Zr2VW3Si3 (Amm2)

Zr2VW3Si3 was derived from ZrRuSi (P-62m) by replacing Ru by W, then replacing 33.3% of the Zr by V in an ordered pattern.

We optimised the atoms and lattice with plane-wave r2SCAN in VASP, keeping the symmetry. For comparison we relaxed it with the machine-learned potential PET-OMat-S.

Computing times, on virtual CPUs of a shared server
Method | k-points | One run
r2SCAN (VASP) | 5×5×9 | not given
r2SCAN (GPAW) | 5×5×9 | 3.1 min on 8 CPUs
LAK (VASP) | 5×5×9 | not given
PET-OMat-S | n/a | under 1 s on 1 CPU
One run is the wall time to compute the 9-atom cell from scratch, at fixed geometry with those k-points, plus any analysis of its bands, orbitals and charges, which differs between methods.

The density of states is a broadened average over interpolated bands, and can be 20% or more from the value at the Fermi level itself.

Property | r2SCAN | PET-OMat-S
Formation energy (eV/atom) | −0.429 | −0.428
Volume per atom (Å³) | 15.87 | 16.07
Bulk modulus (GPa) | n/a | 195
Density of states within 0.4 eV of E_F (states/eV per atom) | 0.66 | n/a

It has no band gap in r2SCAN.

At 0 K, PET-OMat-S finds no imaginary vibration in a supercell of 18 atoms. Its r2SCAN energy of mixing from ZrWSi and VWSi in the P-62m structure is +33 meV/atom.

The crystal is orthorhombic, Amm2 (No. 38), with a = 3.380 Å, b = 12.051 Å, c = 7.014 Å. Its sites are Si 2b (1/2, 0, 0.999), 4d (0, 0.1597, 0.497); V 2b (1/2, 0, 0.402); Zr 4e (1/2, 0.2991, 0.299); W 4d (0, 0.1241, 0.136), 2a (0, 0, 0.736).